Relaxed structures: Pd3Fe

Films of Pd3Fe with (100) faces were cut to different thicknesses. Each has the bulk's composition, and bare surfaces. The in-plane lattice was held at the bulk's, and all atoms relaxed.

The (100) surface of Pd3Fe (Pmmn), 4.4 Å film, spin-polarized, relaxed in PBE (Quantum ESPRESSO):
8
Lattice="5.5365 0 0 0 4.7866 0 0 0 15.2231" pbc="T T F"
Pd 1.397 1.563 6.478
Pd 4.139 1.563 6.478
Pd 0 3.973 6.453
Fe 2.768 4.011 6.715
Fe 0 0.776 8.508
Pd 1.371 3.223 8.745
Pd 4.165 3.223 8.745
Pd 2.768 0.813 8.77

The (100) surface of Pd3Fe (Pmmn), 6.7 Å film, spin-polarized, relaxed in PBE (Quantum ESPRESSO):
12
Lattice="5.5365 0 0 0 4.7866 0 0 0 17.4462" pbc="T T F"
Pd 1.387 1.573 6.481
Pd 4.15 1.573 6.481
Pd 0 4.012 6.459
Fe 2.768 3.985 6.668
Fe 0 0.796 8.723
Pd 2.768 0.797 8.723
Pd 1.364 3.204 8.723
Pd 4.172 3.204 8.723
Fe 2.768 3.985 10.778
Pd 1.387 1.573 10.965
Pd 4.15 1.573 10.965
Pd 0 4.012 10.987

The (100) surface of Pd3Fe (Pmmn), 8.9 Å film, spin-polarized, relaxed in PBE (Quantum ESPRESSO):
16
Lattice="5.5365 0 0 0 4.7866 0 0 0 19.6693" pbc="T T F"
Pd 1.389 1.563 6.482
Pd 4.147 1.563 6.482
Pd 0 3.999 6.456
Fe 2.768 3.971 6.662
Fe 0 0.797 8.684
Pd 2.768 0.777 8.723
Pd 1.373 3.202 8.726
Pd 4.163 3.202 8.726
Pd 1.395 1.584 10.944
Pd 4.142 1.584 10.944
Pd 0 4.009 10.946
Fe 2.768 3.99 10.985
Fe 0 0.815 13.007
Pd 2.768 0.787 13.213
Pd 1.379 3.224 13.188
Pd 4.157 3.224 13.188
